Relaxed structures: ScGe2TaO8

In ScGe2TaO8, one O atom in 32 (site 1 of 2) was replaced by N, S or Cl. All runs used one cell of 48 atoms, in which the atoms and the lattice relaxed.

ScGe2TaO8 (I-4m2), relaxed in HSE06:
{"group": "I-4m2", "cell": {"a": 6.569, "c": 6.194}, "sites": [["Ge", "2b", 0, 0, 0.5], ["Ge", "2d", 0, 0.5, 0.75], ["O", "8i", 0, 0.1966, 0.3127], ["O", "8i", 0, 0.3169, 0.9531], ["Sc", "2a", 0, 0, 0], ["Ta", "2c", 0, 0.5, 0.25]]}

ScGe2TaO8 (I-4m2), relaxed in r2SCAN+D3(BJ):
{"group": "I-4m2", "cell": {"a": 6.555, "c": 6.2}, "sites": [["Ge", "2b", 0, 0, 0.5], ["Ge", "2d", 0, 0.5, 0.75], ["O", "8i", 0, 0.1966, 0.3124], ["O", "8i", 0, 0.316, 0.9525], ["Sc", "2a", 0, 0, 0], ["Ta", "2c", 0, 0.5, 0.25]]}

N substituting for O (site 1 of 2) in ScGe2TaO8 (I-4m2), 1 in 32, spin-polarized, relaxed in HSE06:
48
Lattice="0 6.5801 6.1849 6.5665 0.0174 -6.2032 0 6.6148 -6.2215" pbc="T T T"
O 5.27 6.576 -8.139
Ta 3.286 6.613 -7.763
O 3.276 4.61 -7.373
O 3.29 8.609 -7.386
O 2.075 6.609 -5.92
O 4.482 6.614 -5.919
O 4.579 3.31 -5.063
O 4.569 9.9 -5.069
Ge 3.279 6.601 -4.661
N 0 7.901 -4.305
O 0 5.262 -4.244
O 3.317 1.21 -3.39
O 3.288 5.394 -3.404
O 3.25 7.808 -3.408
O 3.278 11.992 -3.423
Sc 3.283 3.304 -3.115
Ge 0 6.571 -3.095
Sc 3.284 9.902 -3.133
O 1.209 3.298 -2.821
O 5.361 3.341 -2.829
O 1.205 9.938 -2.847
O 5.358 9.895 -2.839
O 5.271 6.62 -1.962
O 1.297 6.558 -1.936
Ge 0 3.314 -1.57
Ta 3.28 6.595 -1.559
Ge 0 9.908 -1.589
O 3.291 4.593 -1.17
O 3.276 8.592 -1.183
O 0 2.112 -0.32
O 0 4.526 -0.312
O 0 8.689 -0.341
O 0 11.102 -0.318
Ge 3.287 3.294 -0.016
Sc 0 6.612 -0.012
Ge 3.28 9.892 -0.035
O 2.085 6.596 0.284
O 4.491 6.591 0.283
O 1.987 3.292 1.141
O 1.998 9.882 1.135
Ta 0 3.362 1.518
Ge 3.287 6.583 1.542
Ta 0 9.895 1.515
O 0 5.334 1.925
O 0 7.9 1.91
Ge 0 6.624 3.086
O 1.295 6.603 4.241
Sc 0 6.592 6.17

N substituting for O (site 1 of 2) in ScGe2TaO8 (I-4m2), 1 in 32, spin-polarized, relaxed in PBEsol:
48
Lattice="0 6.5764 6.1965 6.5688 0.0176 -6.215 0 6.6115 -6.2336" pbc="T T T"
O 5.276 6.57 -8.139
Ta 3.288 6.61 -7.78
O 3.274 4.604 -7.408
O 3.29 8.611 -7.42
O 2.073 6.603 -5.94
O 4.487 6.61 -5.944
O 4.573 3.311 -5.052
O 4.567 9.895 -5.06
Ge 3.282 6.596 -4.67
O 0 5.274 -4.274
N 0 7.904 -4.337
O 3.317 1.212 -3.385
O 3.295 5.386 -3.4
O 3.252 7.806 -3.404
O 3.274 11.98 -3.419
Sc 3.282 3.301 -3.121
Ge 0 6.59 -3.109
Sc 3.287 9.895 -3.14
O 1.208 9.924 -2.863
O 5.357 9.894 -2.858
O 1.212 3.3 -2.839
O 5.36 3.33 -2.844
O 1.293 6.553 -1.924
O 5.276 6.618 -1.946
Ge 0 3.314 -1.575
Ta 3.281 6.593 -1.565
Ge 0 9.899 -1.59
O 3.295 4.587 -1.193
O 3.279 8.594 -1.205
O 0 2.106 -0.311
O 0 4.525 -0.301
O 0 8.678 -0.328
O 0 11.098 -0.308
Sc 0 0.01 -0.007
Ge 3.29 3.294 -0.016
Sc 0 6.603 -0.011
Ge 3.279 9.888 -0.035
O 2.082 6.593 0.271
O 4.495 6.585 0.275
O 1.996 3.293 1.163
O 2.002 9.877 1.155
Ta 0 3.348 1.521
Ge 3.286 6.578 1.545
Ta 0 9.891 1.518
O 0 5.333 1.914
O 0 7.893 1.897
Ge 0 6.62 3.094
O 1.292 6.601 4.269

N substituting for O (site 1 of 2) in ScGe2TaO8 (I-4m2), 1 in 32, spin-polarized, relaxed in r2SCAN:
48
Lattice="0 6.5805 6.2008 6.5688 0.0171 -6.2189 0 6.6146 -6.2369" pbc="T T T"
O 5.272 6.573 -8.159
Ta 3.287 6.612 -7.783
O 3.277 4.61 -7.393
O 3.291 8.609 -7.406
O 2.072 6.608 -5.931
O 4.488 6.614 -5.931
O 4.58 3.309 -5.074
O 4.571 9.899 -5.08
Ge 3.281 6.6 -4.673
O 0 5.266 -4.257
N 0 7.907 -4.315
O 3.319 1.214 -3.402
O 3.291 5.389 -3.417
O 3.249 7.812 -3.42
O 3.278 11.986 -3.435
Sc 3.284 3.303 -3.123
Ge 0 6.579 -3.104
Sc 3.285 9.901 -3.141
O 1.213 3.3 -2.825
O 5.359 3.341 -2.831
O 1.21 9.939 -2.849
O 5.356 9.898 -2.843
O 5.272 6.62 -1.966
O 1.297 6.556 -1.94
Ge 0 3.315 -1.575
Ta 3.281 6.595 -1.564
Ge 0 9.909 -1.592
O 3.292 4.593 -1.174
O 3.278 8.592 -1.188
O 0 2.106 -0.327
O 0 4.529 -0.315
O 0 8.684 -0.345
O 0 11.106 -0.321
Sc 0 0.013 -0.011
Ge 3.288 3.294 -0.016
Sc 0 6.611 -0.012
Ge 3.28 9.892 -0.034
O 2.081 6.596 0.288
O 4.497 6.591 0.288
O 1.988 3.292 1.145
O 1.998 9.882 1.139
Ta 0 3.359 1.522
Ge 3.288 6.583 1.546
Ta 0 9.896 1.52
O 0 5.334 1.93
O 0 7.902 1.915
Ge 0 6.624 3.095
O 1.297 6.603 4.253

N substituting for O (site 1 of 2) in ScGe2TaO8 (I-4m2), 1 in 32, spin-polarized, relaxed in r2SCAN+D3(BJ):
48
Lattice="0 6.5648 6.192 6.5528 0.0166 -6.2096 0 6.5981 -6.2272" pbc="T T T"
O 5.259 6.555 -8.146
Ta 3.279 6.595 -7.771
O 3.268 4.599 -7.382
O 3.284 8.588 -7.396
Ge 3.281 9.884 -6.243
O 2.065 6.591 -5.921
O 4.479 6.597 -5.921
O 4.569 3.3 -5.065
O 4.56 9.874 -5.071
Ge 3.273 6.583 -4.665
O 0 5.254 -4.252
N 0 7.888 -4.307
O 3.312 1.212 -3.398
O 3.284 5.373 -3.412
O 3.24 7.794 -3.415
O 3.269 11.955 -3.429
Sc 3.276 3.295 -3.118
Ge 0 6.563 -3.1
Sc 3.277 9.876 -3.136
O 1.212 3.292 -2.82
O 5.344 3.335 -2.827
O 1.208 9.916 -2.844
O 5.341 9.874 -2.838
O 5.259 6.604 -1.962
O 1.294 6.538 -1.936
Ge 0 3.307 -1.572
Ta 3.273 6.578 -1.561
Ge 0 9.885 -1.589
O 3.285 4.582 -1.172
O 3.269 8.571 -1.186
O 0 2.099 -0.327
O 0 4.518 -0.313
O 0 8.661 -0.346
O 0 11.081 -0.32
Sc 0 0.012 -0.012
Sc 0 6.594 -0.011
Ge 3.272 9.867 -0.034
O 2.074 6.581 0.288
O 4.487 6.575 0.289
O 1.984 3.283 1.144
O 1.993 9.857 1.138
Ta 0 3.351 1.52
Ge 3.279 6.566 1.545
Ta 0 9.872 1.518
O 0 5.323 1.926
O 0 7.884 1.912
Ge 0 6.609 3.091
O 1.294 6.587 4.248

S substituting for O (site 1 of 2) in ScGe2TaO8 (I-4m2), 1 in 32, relaxed in HSE06:
48
Lattice="0 6.6579 6.1865 6.5541 0.0495 -6.239 0 6.757 -6.2914" pbc="T T T"
O 5.263 6.614 -8.095
Ta 3.295 6.759 -7.807
O 3.291 8.762 -7.433
O 2.076 6.674 -6.056
O 4.453 6.775 -5.931
O 4.563 10.078 -5.158
O 4.56 3.509 -5.126
Ge 3.205 6.756 -4.704
S 0 7.992 -4.388
O 0 5.221 -4.198
O 3.191 7.97 -3.451
O 3.346 12.244 -3.499
O 3.363 1.263 -3.398
O 3.208 5.537 -3.446
Sc 3.281 3.406 -3.178
Sc 3.273 10.114 -3.231
Ge 0 6.461 -3.003
O 5.349 3.542 -2.874
O 5.336 10.011 -2.89
O 1.205 10.249 -2.927
O 1.218 3.304 -2.837
O 5.264 6.755 -2.05
O 1.291 6.565 -1.856
Ge 0 10.1 -1.671
Ge 0 3.349 -1.592
Ta 3.259 6.709 -1.568
O 3.257 11.359 -1.282
O 3.297 4.652 -1.23
O 3.263 8.712 -1.194
O 0 8.837 -0.455
O 0 4.612 -0.354
O 0 11.266 -0.366
O 0 2.168 -0.326
Ge 3.288 3.365 -0.056
Ge 3.266 10.073 -0.109
Sc 0 6.754 -0.028
O 4.478 6.624 0.183
O 2.101 6.725 0.308
O 1.994 3.459 1.113
O 1.991 10.029 1.081
Ta 0 3.592 1.479
Ge 3.349 6.707 1.535
Ta 0 10.016 1.462
O 0 8.041 1.843
O 0 5.507 1.87
Ge 0 6.791 3.037
O 1.29 6.705 4.189
Sc 0 6.597 5.993

S substituting for O (site 1 of 2) in ScGe2TaO8 (I-4m2), 1 in 32, relaxed in PBEsol:
48
Lattice="0 6.665 6.2054 6.5549 0.0405 -6.2483 0 6.7461 -6.2912" pbc="T T T"
O 5.269 6.595 -8.082
Ta 3.296 6.747 -7.813
O 3.291 8.764 -7.461
O 2.069 6.666 -6.064
O 4.454 6.773 -5.941
O 4.554 3.502 -5.108
O 4.559 10.061 -5.133
Ge 3.201 6.748 -4.701
S 0 7.986 -4.397
O 0 5.234 -4.242
O 3.351 12.229 -3.475
O 3.367 1.258 -3.386
O 3.204 5.523 -3.432
O 3.188 7.963 -3.429
Sc 3.28 3.396 -3.175
Sc 3.275 10.101 -3.218
Ge 0 6.452 -3.003
O 1.218 3.306 -2.851
O 5.346 3.54 -2.885
O 5.337 10.012 -2.893
O 1.209 10.246 -2.928
O 5.266 6.747 -2.026
O 1.286 6.555 -1.833
Ge 0 10.085 -1.66
Ge 0 3.346 -1.587
Ta 3.259 6.706 -1.564
O 3.254 11.358 -1.284
O 3.301 4.652 -1.241
O 3.264 8.723 -1.213
O 0 8.821 -0.429
O 0 2.161 -0.306
O 0 4.615 -0.337
O 0 11.254 -0.342
Ge 3.288 3.366 -0.052
Ge 3.267 10.071 -0.094
Sc 0 6.745 -0.016
O 4.486 6.625 0.185
O 2.101 6.732 0.307
O 2.001 3.461 1.141
O 1.996 10.02 1.116
Ta 0 3.59 1.492
Ge 3.354 6.708 1.548
Ta 0 10.014 1.476
O 0 8.04 1.844
O 0 5.515 1.867
Ge 0 6.794 3.055
O 1.289 6.707 4.222
Sc 0 6.588 6.021

S substituting for O (site 1 of 2) in ScGe2TaO8 (I-4m2), 1 in 32, relaxed in r2SCAN:
48
Lattice="0 6.6609 6.2064 6.5571 0.0456 -6.2548 0 6.7521 -6.3031" pbc="T T T"
O 5.265 6.603 -8.112
Ta 3.296 6.75 -7.822
O 3.294 8.76 -7.454
O 2.075 6.669 -6.063
O 4.462 6.772 -5.938
O 4.566 10.069 -5.165
O 4.562 3.505 -5.136
Ge 3.209 6.751 -4.712
S 0 7.995 -4.383
O 0 5.227 -4.222
O 3.207 5.527 -3.455
O 3.193 7.971 -3.459
O 3.35 12.234 -3.504
O 3.364 1.264 -3.411
Sc 3.282 3.4 -3.182
Sc 3.275 10.106 -3.23
Ge 0 6.455 -3.008
O 5.346 3.55 -2.873
O 5.336 10.016 -2.889
O 1.211 10.256 -2.922
O 1.221 3.309 -2.84
O 5.264 6.749 -2.05
O 1.292 6.558 -1.858
Ge 0 10.097 -1.669
Ge 0 3.347 -1.594
Ta 3.262 6.704 -1.568
O 3.259 11.36 -1.277
O 3.298 4.653 -1.229
O 3.263 8.714 -1.199
O 0 8.826 -0.457
O 0 4.612 -0.353
O 0 11.264 -0.362
O 0 2.155 -0.337
Ge 3.289 3.363 -0.054
Ge 3.268 10.07 -0.102
Sc 0 6.751 -0.023
O 4.482 6.624 0.192
O 2.096 6.726 0.317
O 1.995 3.46 1.119
O 1.991 10.023 1.09
Ta 0 3.595 1.486
Ge 3.348 6.706 1.543
Ta 0 10.017 1.469
O 0 5.51 1.88
O 0 8.044 1.855
Ge 0 6.793 3.053
O 1.293 6.703 4.205
Sc 0 6.601 6.023

S substituting for O (site 1 of 2) in ScGe2TaO8 (I-4m2), 1 in 32, relaxed in r2SCAN+D3(BJ):
48
Lattice="0 6.6444 6.1981 6.5406 0.0441 -6.2449 0 6.7326 -6.2917" pbc="T T T"
O 5.251 6.58 -8.097
Ta 3.287 6.73 -7.809
O 3.285 8.736 -7.442
O 2.067 6.649 -6.051
O 4.452 6.754 -5.926
O 4.554 10.038 -5.154
O 4.55 3.495 -5.126
Ge 3.2 6.732 -4.703
S 0 7.975 -4.37
O 0 5.216 -4.221
O 3.183 7.95 -3.452
O 3.342 12.197 -3.496
O 3.357 1.261 -3.405
O 3.199 5.509 -3.449
Sc 3.274 3.389 -3.176
Sc 3.267 10.077 -3.223
Ge 0 6.434 -3.001
O 5.331 3.543 -2.868
O 5.322 9.989 -2.882
O 1.209 10.232 -2.915
O 1.219 3.301 -2.835
O 5.25 6.73 -2.045
O 1.289 6.536 -1.852
Ge 0 10.07 -1.665
Ge 0 3.337 -1.59
Ta 3.254 6.686 -1.564
O 3.25 11.33 -1.272
O 3.291 4.642 -1.226
O 3.255 8.692 -1.198
O 0 8.799 -0.456
O 0 4.601 -0.352
O 0 11.234 -0.359
O 0 2.146 -0.336
Ge 3.281 3.354 -0.053
Ge 3.26 10.043 -0.1
Sc 0 6.732 -0.022
O 4.474 6.605 0.194
O 2.089 6.71 0.319
O 1.99 3.451 1.119
O 1.987 9.994 1.091
Ta 0 3.586 1.486
Ge 3.34 6.688 1.542
Ta 0 9.99 1.467
O 0 5.497 1.877
O 0 8.023 1.854
Ge 0 6.776 3.05
O 1.291 6.686 4.2
Sc 0 6.585 6.018

Cl substituting for O (site 1 of 2) in ScGe2TaO8 (I-4m2), 1 in 32, spin-polarized, relaxed in HSE06:
48
Lattice="0 6.6978 6.257 6.552 -0.017 -6.2386 0 6.6638 -6.2203" pbc="T T T"
O 5.248 6.633 -8.092
Ta 3.303 6.674 -7.747
O 3.287 4.654 -7.392
O 3.287 8.705 -7.389
O 2.068 6.667 -5.957
O 4.458 6.706 -5.874
O 4.564 3.38 -5.081
O 4.561 9.987 -5.078
Ge 3.22 6.692 -4.635
O 0 5.249 -4.367
Cl 0 7.892 -4.08
O 3.313 1.224 -3.399
O 3.201 5.466 -3.395
O 3.239 7.905 -3.38
O 3.351 12.146 -3.377
Sc 3.278 3.339 -3.144
Sc 3.274 10.02 -3.126
O 5.343 3.486 -2.85
O 1.211 3.26 -2.839
O 5.341 9.941 -2.821
O 1.209 10.167 -2.832
Ge 0 5.77 -2.683
O 5.263 6.691 -1.959
O 1.304 6.65 -1.854
Ge 0 3.341 -1.562
Ge 0 10.05 -1.588
Ta 3.249 6.691 -1.508
O 3.265 4.671 -1.153
O 3.265 8.722 -1.15
O 0 2.159 -0.284
O 0 4.589 -0.26
O 0 8.828 -0.332
O 0 11.231 -0.309
Ge 3.27 3.352 -0.025
Ge 3.282 10.033 -0.007
Sc 0 6.777 0.052
O 4.484 6.684 0.281
O 2.094 6.723 0.365
O 1.988 3.397 1.158
O 1.991 10.004 1.16
Ta 0 3.563 1.526
Ta 0 9.99 1.502
Ge 3.332 6.709 1.604
O 0 5.486 1.934
O 0 8.014 1.927
Ge 0 6.76 3.127
O 1.289 6.708 4.28
Sc 0 6.658 6.155

Cl substituting for O (site 1 of 2) in ScGe2TaO8 (I-4m2), 1 in 32, spin-polarized, relaxed in PBEsol:
48
Lattice="0 6.6968 6.2708 6.5536 -0.0208 -6.2482 0 6.6551 -6.2257" pbc="T T T"
O 5.256 6.638 -8.089
Ta 3.305 6.665 -7.756
O 3.291 4.641 -7.422
O 3.287 8.701 -7.417
O 2.064 6.661 -5.972
O 4.462 6.696 -5.89
O 4.561 3.371 -5.066
O 4.556 9.975 -5.06
Ge 3.22 6.688 -4.637
O 0 5.251 -4.397
Cl 0 7.872 -4.082
O 3.31 1.229 -3.392
O 3.195 5.459 -3.384
O 3.244 7.904 -3.369
O 3.359 12.135 -3.361
Sc 3.279 3.338 -3.145
Sc 3.275 10.014 -3.123
O 1.212 3.259 -2.854
O 5.342 3.485 -2.863
O 5.342 9.935 -2.832
O 1.212 10.161 -2.84
Ge 0 5.755 -2.689
O 5.267 6.684 -1.94
O 1.297 6.658 -1.841
Ge 0 3.331 -1.558
Ge 0 10.037 -1.584
Ta 3.249 6.685 -1.508
O 3.263 4.662 -1.174
O 3.266 8.722 -1.168
O 0 2.151 -0.261
O 0 4.592 -0.255
O 0 8.813 -0.315
O 0 11.223 -0.293
Ge 3.27 3.348 -0.023
Ge 3.284 10.024 0
Sc 0 6.761 0.051
O 4.49 6.682 0.276
O 2.092 6.717 0.358
O 1.992 3.392 1.182
O 1.997 9.995 1.188
Ta 0 3.551 1.536
Ta 0 9.982 1.508
Ge 3.334 6.709 1.611
O 0 5.484 1.921
O 0 8.006 1.921
Ge 0 6.753 3.136
O 1.286 6.705 4.309
Sc 0 6.655 6.172

Cl substituting for O (site 1 of 2) in ScGe2TaO8 (I-4m2), 1 in 32, spin-polarized, relaxed in r2SCAN:
48
Lattice="0 6.6991 6.2749 6.5541 -0.0183 -6.255 0 6.6625 -6.2352" pbc="T T T"
O 5.252 6.634 -8.112
Ta 3.304 6.671 -7.765
O 3.292 4.651 -7.413
O 3.29 8.703 -7.408
O 2.066 6.665 -5.97
O 4.465 6.703 -5.884
O 4.565 3.378 -5.091
O 4.562 9.984 -5.089
Ge 3.221 6.69 -4.646
O 0 5.249 -4.378
Cl 0 7.892 -4.083
O 3.315 1.228 -3.412
O 3.196 5.46 -3.407
O 3.239 7.909 -3.392
O 3.358 12.14 -3.387
Sc 3.279 3.339 -3.152
Sc 3.275 10.02 -3.132
O 5.34 3.494 -2.851
O 1.216 3.253 -2.843
O 5.338 9.934 -2.823
O 1.214 10.175 -2.831
Ge 0 5.768 -2.69
O 5.263 6.69 -1.963
O 1.302 6.653 -1.857
Ge 0 3.342 -1.566
Ge 0 10.053 -1.589
Ta 3.25 6.69 -1.51
O 3.262 4.67 -1.158
O 3.264 8.721 -1.153
O 0 2.152 -0.291
O 0 4.592 -0.259
O 0 8.824 -0.336
O 0 11.237 -0.309
Ge 3.27 3.35 -0.025
Ge 3.284 10.031 -0.005
Sc 0 6.773 0.053
O 4.488 6.683 0.285
O 2.089 6.721 0.371
O 1.989 3.396 1.164
O 1.992 10.003 1.166
Ta 0 3.565 1.532
Ta 0 9.989 1.505
Ge 3.333 6.709 1.609
O 0 5.488 1.941
O 0 8.015 1.932
Ge 0 6.763 3.137
O 1.291 6.709 4.292
Sc 0 6.665 6.174

Cl substituting for O (site 1 of 2) in ScGe2TaO8 (I-4m2), 1 in 32, spin-polarized, relaxed in r2SCAN+D3(BJ):
48
Lattice="0 6.6812 6.265 6.5377 -0.0181 -6.2454 0 6.6451 -6.2258" pbc="T T T"
O 5.24 6.62 -8.101
Ta 3.296 6.656 -7.755
O 3.284 4.64 -7.403
O 3.283 8.68 -7.398
O 2.059 6.649 -5.961
O 4.455 6.685 -5.874
O 4.554 3.368 -5.083
O 4.551 9.959 -5.081
Ge 3.212 6.673 -4.639
O 0 5.238 -4.372
Cl 0 7.872 -4.073
O 3.306 1.227 -3.407
O 3.185 5.444 -3.403
O 3.231 7.89 -3.388
O 3.352 12.107 -3.383
Sc 3.271 3.331 -3.147
Sc 3.266 9.994 -3.128
O 1.214 3.241 -2.837
O 5.325 3.488 -2.846
O 5.323 9.904 -2.818
O 1.213 10.151 -2.826
Ge 0 5.747 -2.683
O 5.249 6.673 -1.961
O 1.298 6.638 -1.856
Ge 0 3.329 -1.562
Ge 0 10.026 -1.587
Ta 3.242 6.674 -1.509
O 3.253 4.658 -1.158
O 3.255 8.698 -1.152
O 0 2.142 -0.287
O 0 4.58 -0.261
O 0 8.798 -0.336
O 0 11.209 -0.309
Ge 3.262 3.342 -0.025
Ge 3.276 10.005 -0.005
Sc 0 6.753 0.051
O 4.479 6.667 0.285
O 2.082 6.703 0.371
O 1.984 3.386 1.162
O 1.987 9.977 1.164
Ta 0 3.553 1.531
Ta 0 9.962 1.502
Ge 3.326 6.691 1.606
O 0 5.473 1.936
O 0 7.994 1.928
Ge 0 6.744 3.132
O 1.289 6.691 4.285
Sc 0 6.647 6.167
